Relaxed structures: WPtSe4

In WPtSe4, every Se atom was replaced by S or Te. Each began in the structure of WPtSe4, and the atoms and the lattice relaxed within its symmetry.

WPtS4 (P2/m), unstable to distortion according to a learned potential, relaxed in r2SCAN+rVV10:
{"group": "P2/m", "cell": {"a": 5.434, "b": 3.411, "c": 6.194, "beta": 91.58}, "sites": [["Pt", "1f", 0, 0.5, 0.5], ["S", "2m", 0.2377, 0, 0.3294], ["S", "2n", 0.2478, 0.5, 0.8311], ["W", "1a", 0, 0, 0]]}

WPtS4 (P2/m), unstable to distortion according to a learned potential, relaxed in rVV10:
{"group": "P2/m", "cell": {"a": 5.409, "b": 3.47, "c": 6.305, "beta": 91.56}, "sites": [["Pt", "1f", 0, 0.5, 0.5], ["S", "2m", 0.2423, 0, 0.3278], ["S", "2n", 0.2523, 0.5, 0.8327], ["W", "1a", 0, 0, 0]]}

WPtTe4 (P2/m), unstable to distortion according to a learned potential, relaxed in r2SCAN+rVV10:
{"group": "P2/m", "cell": {"a": 5.921, "b": 3.769, "c": 7.069, "beta": 92.54}, "sites": [["Pt", "1f", 0, 0.5, 0.5], ["Te", "2m", 0.2442, 0, 0.3325], ["Te", "2n", 0.2603, 0.5, 0.8337], ["W", "1a", 0, 0, 0]]}

WPtTe4 (P2/m), unstable to distortion according to a learned potential, relaxed in rVV10:
{"group": "P2/m", "cell": {"a": 5.979, "b": 3.848, "c": 7.202, "beta": 92.36}, "sites": [["Pt", "1f", 0, 0.5, 0.5], ["Te", "2m", 0.2466, 0, 0.3315], ["Te", "2n", 0.263, 0.5, 0.8357], ["W", "1a", 0, 0, 0]]}

WPtS4 (P2/m), held on the lattice of WPtSe4, relaxed in r2SCAN+rVV10:
{"group": "P2/m", "cell": {"a": 5.687, "b": 3.545, "c": 6.491, "beta": 91.6}, "sites": [["Pt", "1f", 0, 0.5, 0.5], ["S", "2m", 0.2135, 0, 0.3287], ["S", "2n", 0.224, 0.5, 0.8321], ["W", "1a", 0, 0, 0]]}

WPtS4 (P2/m), held on the lattice of WPtSe4, relaxed in rVV10:
{"group": "P2/m", "cell": {"a": 5.651, "b": 3.613, "c": 6.645, "beta": 91.7}, "sites": [["Pt", "1f", 0, 0.5, 0.5], ["S", "2m", 0.2168, 0, 0.3276], ["S", "2n", 0.2287, 0.5, 0.8358], ["W", "1a", 0, 0, 0]]}
